Crystal record: Sc8Ag4ZnCd3 (Fmm2)

This crystal was derived from Sc2AgZn (Pmma) by replacing 75% of the Zn by Cd in an ordered pattern.

The geometry is from r2SCAN (VASP, 450 eV cutoff) under symmetry constraints. Values from PBEsol (VASP) and the machine-learned potential PET-OMat-S follow a separate relaxation.

Computing times, on virtual CPUs of a shared Intel Xeon server
Method | k-points | One run
r2SCAN (VASP) | 6×6×6 | 7 min on 16 CPUs
PBEsol (VASP) | 6×6×6 | 4.3 min on 8 CPUs
PET-OMat-S | n/a | under 1 s on 1 CPU
One run is the wall time to compute the 16-atom cell from scratch, at fixed geometry with those k-points, plus any analysis of its bands, orbitals and charges, which differs between methods.

The density of states is a broadened average over interpolated bands, and can be 20% or more from the value at the Fermi level itself.

The crystal is orthorhombic (Fmm2). Its primitive cell in POSCAR format:
Sc8Ag4ZnCd3
1.0
-4.8843 3.4533 0
4.8843 3.4533 0
0 -3.4533 -9.7315
Sc Cd Zn Ag
8 3 1 4
Direct
0.5583 0.3083 0.8665
0.0583 0.8083 0.8665
0.4296 0.6796 0.1279
0.9483 0.1983 0.1279
0.3155 0.0655 0.3809
0.8155 0.5655 0.3809
0.6956 0.9456 0.6247
0.1791 0.4291 0.6247
0.4404 0.181 0.1215
0.931 0.6904 0.1215
0.5644 0.8144 0.8788
0.0639 0.3139 0.8777
0.6827 0.4424 0.6251
0.1924 0.9327 0.6251
0.8099 0.0599 0.3698
0.3152 0.5652 0.3805

At 0 K, PET-OMat-S finds no imaginary vibration in a supercell of 64 atoms. Its r2SCAN energy of mixing from Sc2AgZn and Sc2AgCd in the Pmma structure is +6 meV/atom.

Method | Formation energy (eV/atom) | Volume per atom (Å³) | Bulk modulus (GPa) | Density of states within 0.4 eV of E_F (states/eV per atom)
r2SCAN | −0.316 | 20.52 | n/a | 0.83
PBEsol | −0.312 | 19.89 | n/a | 1.01
PET-OMat-S | −0.298 | 20.87 | 72 | n/a

It has no band gap in r2SCAN, and the states at the Fermi level are mainly Sc d.